LaAlTa2O8 (P2)

LaAlTa2O8 was built from LaYTa2O8 (P2; itself made from YTaO4 by substitution) by replacing Y by Al.

Method
Structure relaxed by PBE in the program VASP. Also run on that structure: the hybrid PBE0 (VASP) and r2SCAN (VASP). Relaxed separately: the machine-learned potential MACE-MPA-0.

Computing times, on virtual CPUs of a shared server
Method | k-points | One run
PBE (VASP) | 5×4×5 | 4.2 min on 2 CPUs
r2SCAN (VASP) | 5×4×5 | 11 min on 4 CPUs
PBE0 (VASP) | 3×3×3 | 9.5 min on 12 CPUs
MACE-MPA-0 | n/a | under 1 s on 1 CPU
One run is the wall time to compute the 12-atom cell from scratch, at fixed geometry with those k-points, plus any analysis of its bands, orbitals and charges, which differs between methods.

A machine-learned potential finds that this structure, once disturbed, distorts and gains at least 5 meV per atom. The PBE0 k-mesh misses a band edge, which was reached by a step of 0.09 eV along the PBE bands.

Structure
The crystal is monoclinic, P2 (No. 3), with a = 4.966 Å, b = 5.752 Å, c = 5.221 Å, β = 92.7°. Its sites are O 2e (0.238, 0.100, 0.386), 2e (0.770, 0.861, 0.188), 2e (0.252, 0.615, 0.311), 2e (0.672, 0.406, 0.190); Al 1b (0, 0.824, 1/2); La 1a (0, 0.203, 0); Ta 1d (1/2, 0.325, 1/2), 1c (1/2, 0.686, 0). La has 6 O at 2.27 to 2.50 Å; Ta has 6 O at 1.91 to 2.27 Å; Al has 6 O at 1.96 to 2.08 Å.

Stability
At 0 K, local-orbital PBE in the program SIESTA finds no imaginary vibration at the zone centre, though MACE-MPA-0 finds it unstable against strain.

Properties
Band gap (eV): PBE gives 3.58, PBE0 gives 5.85, r2SCAN gives 4.03
Formation energy (eV/atom): PBE gives −2.973, MACE-MPA-0 gives −3.152
Volume per atom (Å³): PBE gives 12.41, MACE-MPA-0 gives 12.45
Harmonic-mean hole mass (m_e): PBE gives 2.25, r2SCAN gives 2.23
Highest TO phonon at Γ (cm⁻¹): MACE-MPA-0 gives 810

In PBE the gap is indirect; the valence edge is mainly O p; the conduction edge is mainly Ta d.